Computed properties of Mg3SnPb2S3Se3 (Cm)

Mg3SnPb2S3Se3 was derived from MgPbSSe (R3m; itself made from PbS by substitution) by replacing 33.3% of the Pb by Sn in an ordered pattern.

PBE: plane-wave DFT (VASP), gave the structure
PBE0@PBE: hybrid DFT (GPAW), at the PBE geometry
PET-OMat-S: machine-learned potential, relaxed for itself

Computing times, on virtual CPUs of a shared server
Method | k-points | One run
PBE (VASP) | 5×5×4 | not given
r2SCAN (VASP) | 5×5×4 | not given
PBE0@PBE (GPAW) | 3×3×2 | 3.6 min on 6 CPUs
PET-OMat-S | n/a | under 1 s on 1 CPU
One run is the wall time to compute the 12-atom cell from scratch, at fixed geometry with those k-points, plus any analysis of its bands, orbitals and charges, which differs between methods.

The PBE0@PBE k-mesh misses a band edge, which was reached by a step of 0.35 eV along the PBE bands. Spin-orbit coupling is left out of the properties listed below, though the crystal holds Pb. The formation energy's elemental references include the S8 molecule.

Monoclinic, Cm (No. 8), with a = 6.969 Å, b = 12.075 Å, c = 7.136 Å, β = 109.0°
Mg 4b (0.161, 0.3339, 0.482), 2a (0.160, 0, 0.482)
S 2a (0.430, 0, 0.289), 4b (0.432, 0.3327, 0.295)
Se 2a (0.902, 0, 0.721), 4b (0.410, 0.1635, 0.722)
Sn 2a (0.664, 0, 0.994)
Pb 4b (0.169, 0.1667, 0.009)

Mg has 3 S at 2.64 to 2.66 and 3 Se at 2.81 to 2.87 Å; Sn has 3 S at 3.05 to 3.10 and 3 Se at 2.92 to 2.94 Å; Pb has 3 S at 3.00 to 3.02 and 3 Se at 3.04 Å.

Band gap (eV): PBE gives 0.69, PBE0@PBE gives 1.76
Formation energy (eV/atom): PBE gives −0.864, PET-OMat-S gives −0.871
Volume per atom (Å³): PBE gives 23.66, PET-OMat-S gives 23.63
Bulk modulus (GPa): PET-OMat-S gives 51
Harmonic-mean hole mass (m_e): PBE gives 0.29

In PBE the gap is indirect; the valence edge is mainly S p and Se p.

At 0 K, PET-OMat-S finds no imaginary vibration in a supercell of 48 atoms.